Relaxed structures: Ti3Ir2NiAl3

Biaxial strain was applied to Ti3Ir2NiAl3 in the (0001) plane. Positive strain is tensile. Indices refer to the conventional cell of the ordered crystal (P-62m). The atoms and the rest of the lattice relaxed, so that the only stress is the imposed one.

Ti3Ir2NiAl3 (P-62m), relaxed in LDA (VASP):
{"group": "P-62m", "cell": {"a": 7.044, "c": 2.978}, "sites": [["Al", "3g", 0, 0.2638, 0.5], ["Ir", "2d", "1/3", "2/3", 0.5], ["Ni", "1a", 0, 0, 0], ["Ti", "3f", 0, 0.6102, 0]]}

Ti3Ir2NiAl3 (P-62m), relaxed in BEEF-vdW (VASP):
{"group": "P-62m", "cell": {"a": 7.168, "c": 3.027}, "sites": [["Al", "3g", 0, 0.2662, 0.5], ["Ir", "2d", "1/3", "2/3", 0.5], ["Ni", "1a", 0, 0, 0], ["Ti", "3f", 0, 0.6111, 0]]}

Ti3Ir2NiAl3 (P-62m), relaxed in optB88-vdW (SIESTA):
{"group": "P-62m", "cell": {"a": 7.16, "c": 3.047}, "sites": [["Al", "3g", 0, 0.2635, 0.5], ["Ir", "2d", "1/3", "2/3", 0.5], ["Ni", "1a", 0, 0, 0], ["Ti", "3f", 0, 0.609, 0]]}

Ti3Ir2NiAl3 (P-62m), +1.5% biaxial strain in the (0001) plane, relaxed in r2SCAN (our DFT code):
{"group": "P-62m", "cell": {"a": 7.218, "c": 2.982}, "sites": [["Al", "3g", 0, 0.2648, 0.5], ["Ir", "2d", "1/3", "2/3", 0.5], ["Ni", "1a", 0, 0, 0], ["Ti", "3f", 0, 0.6088, 0]]}

Ti3Ir2NiAl3 (P-62m), +1.5% biaxial strain in the (0001) plane, relaxed in PBEsol (our DFT code):
{"group": "P-62m", "cell": {"a": 7.202, "c": 2.952}, "sites": [["Al", "3g", 0, 0.2669, 0.5], ["Ir", "2d", "1/3", "2/3", 0.5], ["Ni", "1a", 0, 0, 0], ["Ti", "3f", 0, 0.6104, 0]]}

Ti3Ir2NiAl3 (P-62m), +1.5% biaxial strain in the (0001) plane, relaxed in LDA (VASP):
{"group": "P-62m", "cell": {"a": 7.15, "c": 2.935}, "sites": [["Al", "3g", 0, 0.2657, 0.5], ["Ir", "2d", "1/3", "2/3", 0.5], ["Ni", "1a", 0, 0, 0], ["Ti", "3f", 0, 0.6104, 0]]}

Ti3Ir2NiAl3 (P-62m), +1.5% biaxial strain in the (0001) plane, relaxed in BEEF-vdW (VASP):
{"group": "P-62m", "cell": {"a": 7.276, "c": 2.986}, "sites": [["Al", "3g", 0, 0.2683, 0.5], ["Ir", "2d", "1/3", "2/3", 0.5], ["Ni", "1a", 0, 0, 0], ["Ti", "3f", 0, 0.6114, 0]]}

Ti3Ir2NiAl3 (P-62m), +1.5% biaxial strain in the (0001) plane, relaxed in r2SCAN+rVV10 (our DFT code):
{"group": "P-62m", "cell": {"a": 7.206, "c": 2.972}, "sites": [["Al", "3g", 0, 0.2652, 0.5], ["Ir", "2d", "1/3", "2/3", 0.5], ["Ni", "1a", 0, 0, 0], ["Ti", "3f", 0, 0.6092, 0]]}

Ti3Ir2NiAl3 (P-62m), +1.5% biaxial strain in the (0001) plane, relaxed in HSE06 (our DFT code):
{"group": "P-62m", "cell": {"a": 7.206, "c": 2.977}, "sites": [["Al", "3g", 0, 0.2631, 0.5], ["Ir", "2d", "1/3", "2/3", 0.5], ["Ni", "1a", 0, 0, 0], ["Ti", "3f", 0, 0.6063, 0]]}

Ti3Ir2NiAl3 (P-62m), +3% biaxial strain in the (0001) plane, relaxed in r2SCAN (our DFT code):
{"group": "P-62m", "cell": {"a": 7.325, "c": 2.948}, "sites": [["Al", "3g", 0, 0.2661, 0.5], ["Ir", "2d", "1/3", "2/3", 0.5], ["Ni", "1a", 0, 0, 0], ["Ti", "3f", 0, 0.6081, 0]]}

Ti3Ir2NiAl3 (P-62m), +3% biaxial strain in the (0001) plane, relaxed in PBEsol (our DFT code):
{"group": "P-62m", "cell": {"a": 7.308, "c": 2.914}, "sites": [["Al", "3g", 0, 0.2686, 0.5], ["Ir", "2d", "1/3", "2/3", 0.5], ["Ni", "1a", 0, 0, 0], ["Ti", "3f", 0, 0.6103, 0]]}

Ti3Ir2NiAl3 (P-62m), +3% biaxial strain in the (0001) plane, relaxed in LDA (VASP):
{"group": "P-62m", "cell": {"a": 7.256, "c": 2.895}, "sites": [["Al", "3g", 0, 0.2675, 0.5], ["Ir", "2d", "1/3", "2/3", 0.5], ["Ni", "1a", 0, 0, 0], ["Ti", "3f", 0, 0.6104, 0]]}

Ti3Ir2NiAl3 (P-62m), +3% biaxial strain in the (0001) plane, relaxed in BEEF-vdW (VASP):
{"group": "P-62m", "cell": {"a": 7.384, "c": 2.948}, "sites": [["Al", "3g", 0, 0.2702, 0.5], ["Ir", "2d", "1/3", "2/3", 0.5], ["Ni", "1a", 0, 0, 0], ["Ti", "3f", 0, 0.6115, 0]]}

Ti3Ir2NiAl3 (P-62m), +3% biaxial strain in the (0001) plane, relaxed in r2SCAN+rVV10 (our DFT code):
{"group": "P-62m", "cell": {"a": 7.312, "c": 2.938}, "sites": [["Al", "3g", 0, 0.2666, 0.5], ["Ir", "2d", "1/3", "2/3", 0.5], ["Ni", "1a", 0, 0, 0], ["Ti", "3f", 0, 0.6087, 0]]}

Ti3Ir2NiAl3 (P-62m), +3% biaxial strain in the (0001) plane, relaxed in HSE06 (our DFT code):
{"group": "P-62m", "cell": {"a": 7.312, "c": 2.948}, "sites": [["Al", "3g", 0, 0.2639, 0.5], ["Ir", "2d", "1/3", "2/3", 0.5], ["Ni", "1a", 0, 0, 0], ["Ti", "3f", 0, 0.605, 0]]}

Ti3Ir2NiAl3 (P-62m), +4.5% biaxial strain in the (0001) plane, relaxed in r2SCAN (our DFT code):
{"group": "P-62m", "cell": {"a": 7.431, "c": 2.916}, "sites": [["Al", "3g", 0, 0.2671, 0.5], ["Ir", "2d", "1/3", "2/3", 0.5], ["Ni", "1a", 0, 0, 0], ["Ti", "3f", 0, 0.6071, 0]]}

Ti3Ir2NiAl3 (P-62m), +4.5% biaxial strain in the (0001) plane, relaxed in PBEsol (our DFT code):
{"group": "P-62m", "cell": {"a": 7.415, "c": 2.877}, "sites": [["Al", "3g", 0, 0.2703, 0.5], ["Ir", "2d", "1/3", "2/3", 0.5], ["Ni", "1a", 0, 0, 0], ["Ti", "3f", 0, 0.6101, 0]]}

Ti3Ir2NiAl3 (P-62m), +4.5% biaxial strain in the (0001) plane, relaxed in LDA (VASP):
{"group": "P-62m", "cell": {"a": 7.361, "c": 2.857}, "sites": [["Al", "3g", 0, 0.2691, 0.5], ["Ir", "2d", "1/3", "2/3", 0.5], ["Ni", "1a", 0, 0, 0], ["Ti", "3f", 0, 0.6101, 0]]}

Ti3Ir2NiAl3 (P-62m), +4.5% biaxial strain in the (0001) plane, relaxed in BEEF-vdW (VASP):
{"group": "P-62m", "cell": {"a": 7.491, "c": 2.911}, "sites": [["Al", "3g", 0, 0.2721, 0.5], ["Ir", "2d", "1/3", "2/3", 0.5], ["Ni", "1a", 0, 0, 0], ["Ti", "3f", 0, 0.6115, 0]]}

Ti3Ir2NiAl3 (P-62m), +4.5% biaxial strain in the (0001) plane, relaxed in r2SCAN+rVV10 (our DFT code):
{"group": "P-62m", "cell": {"a": 7.419, "c": 2.905}, "sites": [["Al", "3g", 0, 0.2677, 0.5], ["Ir", "2d", "1/3", "2/3", 0.5], ["Ni", "1a", 0, 0, 0], ["Ti", "3f", 0, 0.6078, 0]]}

Ti3Ir2NiAl3 (P-62m), +4.5% biaxial strain in the (0001) plane, relaxed in HSE06 (our DFT code):
{"group": "P-62m", "cell": {"a": 7.419, "c": 2.919}, "sites": [["Al", "3g", 0, 0.2646, 0.5], ["Ir", "2d", "1/3", "2/3", 0.5], ["Ni", "1a", 0, 0, 0], ["Ti", "3f", 0, 0.6032, 0]]}

Ti3Ir2NiAl3 (P-62m), +4.5% biaxial strain in the (0001) plane, relaxed in optB88-vdW (SIESTA):
{"group": "P-62m", "cell": {"a": 7.482, "c": 2.927}, "sites": [["Al", "3g", 0, 0.2694, 0.5], ["Ir", "2d", "1/3", "2/3", 0.5], ["Ni", "1a", 0, 0, 0], ["Ti", "3f", 0, 0.6089, 0]]}

Ti3Ir2NiAl3 (P-62m), +4.5% biaxial strain in the (0001) plane, other dimensions held, relaxed in r2SCAN (our DFT code):
{"group": "P-62m", "cell": {"a": 7.431, "c": 3.021}, "sites": [["Al", "3g", 0, 0.2639, 0.5], ["Ir", "2d", "1/3", "2/3", 0.5], ["Ni", "1a", 0, 0, 0], ["Ti", "3f", 0, 0.604, 0]]}

Ti3Ir2NiAl3 (P-62m), +4.5% biaxial strain in the (0001) plane, other dimensions held, relaxed in PBEsol (our DFT code):
{"group": "P-62m", "cell": {"a": 7.415, "c": 2.993}, "sites": [["Al", "3g", 0, 0.2659, 0.5], ["Ir", "2d", "1/3", "2/3", 0.5], ["Ni", "1a", 0, 0, 0], ["Ti", "3f", 0, 0.6055, 0]]}

Ti3Ir2NiAl3 (P-62m), +4.5% biaxial strain in the (0001) plane, other dimensions held, relaxed in LDA (VASP):
{"group": "P-62m", "cell": {"a": 7.361, "c": 2.978}, "sites": [["Al", "3g", 0, 0.2645, 0.5], ["Ir", "2d", "1/3", "2/3", 0.5], ["Ni", "1a", 0, 0, 0], ["Ti", "3f", 0, 0.6051, 0]]}

Ti3Ir2NiAl3 (P-62m), +4.5% biaxial strain in the (0001) plane, other dimensions held, relaxed in BEEF-vdW (VASP):
{"group": "P-62m", "cell": {"a": 7.491, "c": 3.026}, "sites": [["Al", "3g", 0, 0.2677, 0.5], ["Ir", "2d", "1/3", "2/3", 0.5], ["Ni", "1a", 0, 0, 0], ["Ti", "3f", 0, 0.607, 0]]}

Ti3Ir2NiAl3 (P-62m), +4.5% biaxial strain in the (0001) plane, other dimensions held, relaxed in r2SCAN+rVV10 (our DFT code):
{"group": "P-62m", "cell": {"a": 7.419, "c": 3.01}, "sites": [["Al", "3g", 0, 0.2643, 0.5], ["Ir", "2d", "1/3", "2/3", 0.5], ["Ni", "1a", 0, 0, 0], ["Ti", "3f", 0, 0.6046, 0]]}

Ti3Ir2NiAl3 (P-62m), +4.5% biaxial strain in the (0001) plane, other dimensions held, relaxed in HSE06 (our DFT code):
{"group": "P-62m", "cell": {"a": 7.419, "c": 3.008}, "sites": [["Al", "3g", 0, 0.2621, 0.5], ["Ir", "2d", "1/3", "2/3", 0.5], ["Ni", "1a", 0, 0, 0], ["Ti", "3f", 0, 0.6011, 0]]}
